Monoclinic GaB3N3As from first principles

This crystal was modelled from AlB3N3P (Cm; itself made from BN by substitution) by replacing Al by Ga, then replacing P by As.

Method
The geometry is from PBE+D3(BJ) (VASP, 520 eV cutoff) under symmetry constraints.

Computing times, on virtual CPUs of a shared server
Method | k-points | One run
PBE+D3(BJ) (VASP) | 14×9×14 | 3.3 min on 6 CPUs
One run is the wall time to compute the 8-atom cell from scratch, at fixed geometry with those k-points, plus any analysis of its bands, orbitals and charges, which differs between methods.

Structure
data_GaB3N3As
_symmetry_space_group_name_H-M 'Cm'
_symmetry_Int_Tables_number 8
_cell_length_a 14.01
_cell_length_b 2.842
_cell_length_c 5.09
_cell_angle_alpha 90
_cell_angle_beta 108.68
_cell_angle_gamma 90
loop_
_atom_site_label
_atom_site_fract_x
_atom_site_fract_y
_atom_site_fract_z
B1 0.9906 0 0.0579
B2 0.7534 0 0.3936
B3 0.4909 0 0.461
N1 0.4867 0 0.1754
N2 0.7586 0 0.1188
N3 0.2513 0 0.5265
Ga1 0.2421 0 0.8864
As1 0.0264 0 0.7137

Ga has 3 N at 1.82 to 1.88 Å.

Properties
Property | PBE+D3(BJ)
Band gap (eV) | 0.29
Formation energy (eV/atom) | −0.182
Volume per atom (Å³) | 12.00

Local-orbital BLYP in the program SIESTA disagrees on the band gap, giving 0.63 eV. The tight-binding model GFN1-xTB has no result, as it relaxes the crystal to another structure.